Relaxed structures: BaSrHfZrO6

A uniaxial stress strained BaSrHfZrO6 along [1-100]. Positive strain is tensile. Indices refer to the conventional cell of the ordered crystal (R-3m). On the cubic axes of the simpler crystal in which Zr and Hf aren't told apart, [1-100] is of the type <211>. The atoms and the rest of the lattice relaxed, so that the only stress is the imposed one.

BaSrHfZrO6 (R-3m), unstable to distortion according to a learned potential, relaxed in PBEsol (VASP):
{"group": "R-3m", "cell": {"a": 5.861, "c": 28.716}, "sites": [["Ba", "6c", 0, 0, 0.25], ["Hf", "6c", 0, 0, 0.3745], ["O", "9d", 0, 0.5, 0.5], ["O", "9e", 0, 0.5, 0], ["O", "18h", 0.002, 0.501, 0.2505], ["Sr", "3a", 0, 0, 0], ["Sr", "3b", 0, 0, 0.5], ["Zr", "6c", 0, 0, 0.1245]]}

BaSrHfZrO6 (R-3m), -2% uniaxial strain along [1-100], relaxed in PBEsol (VASP):
{"group": "C2/m", "cell": {"a": 9.949, "b": 5.887, "c": 10.203, "beta": 109.25}, "sites": [["Ba", "4i", 0.2497, 0.5, 0.2498], ["Hf", "4i", 0.1256, 0.5, 0.8764], ["O", "2b", 0, 0.5, 0], ["O", "2c", 0, 0, 0.5], ["O", "4e", 0.25, 0.25, 0], ["O", "4f", 0.25, 0.25, 0.5], ["O", "4i", 0.2494, 0, 0.2476], ["O", "8j", 0.0012, 0.2518, 0.7514], ["Sr", "2a", 0, 0, 0], ["Sr", "2d", 0, 0.5, 0.5], ["Zr", "4i", 0.1244, 0, 0.3736]]}

BaSrHfZrO6 (R-3m), -1% uniaxial strain along [1-100], relaxed in PBEsol (VASP):
{"group": "C2/m", "cell": {"a": 10.05, "b": 5.874, "c": 10.177, "beta": 109.36}, "sites": [["Ba", "4i", 0.2498, 0.5, 0.2499], ["Hf", "4i", 0.1255, 0.5, 0.8764], ["O", "2b", 0, 0.5, 0], ["O", "2c", 0, 0, 0.5], ["O", "4e", 0.25, 0.25, 0], ["O", "4f", 0.25, 0.25, 0.5], ["O", "4i", 0.2499, 0.5, 0.7519], ["O", "8j", 0.0011, 0.2516, 0.7515], ["Sr", "2a", 0, 0, 0], ["Sr", "2d", 0, 0.5, 0.5], ["Zr", "4i", 0.1245, 0, 0.3736]]}

BaSrHfZrO6 (R-3m), +1% uniaxial strain along [1-100], relaxed in PBEsol (VASP):
{"group": "C2/m", "cell": {"a": 10.253, "b": 5.848, "c": 10.13, "beta": 109.59}, "sites": [["Ba", "4i", 0.2499, 0, 0.7501], ["Hf", "4i", 0.1254, 0.5, 0.8764], ["O", "2b", 0, 0.5, 0], ["O", "2c", 0, 0, 0.5], ["O", "4e", 0.25, 0.25, 0], ["O", "4f", 0.25, 0.25, 0.5], ["O", "4i", 0.2492, 0.5, 0.7514], ["O", "8j", 0.001, 0.2514, 0.7517], ["Sr", "2a", 0, 0, 0], ["Sr", "2d", 0, 0.5, 0.5], ["Zr", "4i", 0.1246, 0, 0.3736]]}

BaSrHfZrO6 (R-3m), +2% uniaxial strain along [1-100], relaxed in PBEsol (VASP):
{"group": "C2/m", "cell": {"a": 10.355, "b": 5.834, "c": 10.109, "beta": 109.72}, "sites": [["Ba", "4i", 0.2498, 0, 0.7501], ["Hf", "4i", 0.1254, 0.5, 0.8764], ["O", "2b", 0, 0.5, 0], ["O", "2c", 0, 0, 0.5], ["O", "4e", 0.25, 0.25, 0], ["O", "4f", 0.25, 0.25, 0.5], ["O", "4i", 0.249, 0.5, 0.7512], ["O", "8j", 0.001, 0.2513, 0.7517], ["Sr", "2a", 0, 0, 0], ["Sr", "2d", 0, 0.5, 0.5], ["Zr", "4i", 0.1246, 0, 0.3736]]}

BaSrHfZrO6 (R-3m), +2% uniaxial strain along [1-100], other dimensions held, relaxed in PBEsol (VASP):
{"group": "C2/m", "cell": {"a": 10.355, "b": 5.861, "c": 10.175, "beta": 109.83}, "sites": [["Ba", "4i", 0.2498, 0, 0.7501], ["Hf", "4i", 0.1254, 0.5, 0.8764], ["O", "2b", 0, 0.5, 0], ["O", "2c", 0, 0, 0.5], ["O", "4e", 0.25, 0.25, 0], ["O", "4f", 0.25, 0.25, 0.5], ["O", "4i", 0.2488, 0.5, 0.7511], ["O", "8j", 0.0009, 0.2512, 0.7518], ["Sr", "2a", 0, 0, 0], ["Sr", "2d", 0, 0.5, 0.5], ["Zr", "4i", 0.1246, 0, 0.3736]]}
